Crystal record: Cu12Sn3Sb (Fmm2)

This crystal was derived from Ag3Sn (Pmmn) by replacing 25% of the Sn by Sb in an ordered pattern, then replacing Ag by Cu.

We optimised the atoms and lattice with plane-wave PBEsol in VASP, keeping the symmetry. For comparison we relaxed it with the machine-learned potential PET-MAD-S 1.6.

Computing times, on virtual CPUs of a shared Intel Xeon server
Method | k-points | One run
PBEsol (VASP) | 5×5×5 | 6.3 min on 2 CPUs
r2SCAN (VASP) | 5×5×5 | 8.1 min on 6 CPUs
PET-MAD-S 1.6 | n/a | under 1 s on 1 CPU
One run is the wall time to compute the 16-atom cell from scratch, at fixed geometry with those k-points, plus any analysis of its bands, orbitals and charges, which differs between methods.

The density of states is a broadened average over interpolated bands, and can be 20% or more from the value at the Fermi level itself.

data_Cu12Sn3Sb
_symmetry_space_group_name_H-M 'Fmm2'
_symmetry_Int_Tables_number 42
_cell_length_a 8.505
_cell_length_b 10.918
_cell_length_c 9.608
_cell_angle_alpha 90
_cell_angle_beta 90
_cell_angle_gamma 90
loop_
_atom_site_label
_atom_site_fract_x
_atom_site_fract_y
_atom_site_fract_z
Cu1 0 0.2503 0.149
Cu2 0.2511 0 0.3528
Cu3 0 0.3759 0.4217
Cu4 0 0.1239 0.4238
Cu5 0.2509 0.1275 0.0766
Sb1 0 0 0.1713
Sn1 0 0 0.672
Sn2 0.25 0.25 0.3278

At 0 K, PET-MAD-S 1.6 finds no imaginary vibration at the zone centre.

Property | Method and value
Formation energy (eV/atom) | PBEsol gives −0.006, PET-MAD-S 1.6 gives 0.046
Volume per atom (Å³) | PBEsol gives 13.94, PET-MAD-S 1.6 gives 14.15
Bulk modulus (GPa) | PET-MAD-S 1.6 gives 108
Density of states within 0.4 eV of E_F (states/eV per atom) | PBEsol gives 0.25

It has no band gap in PBEsol.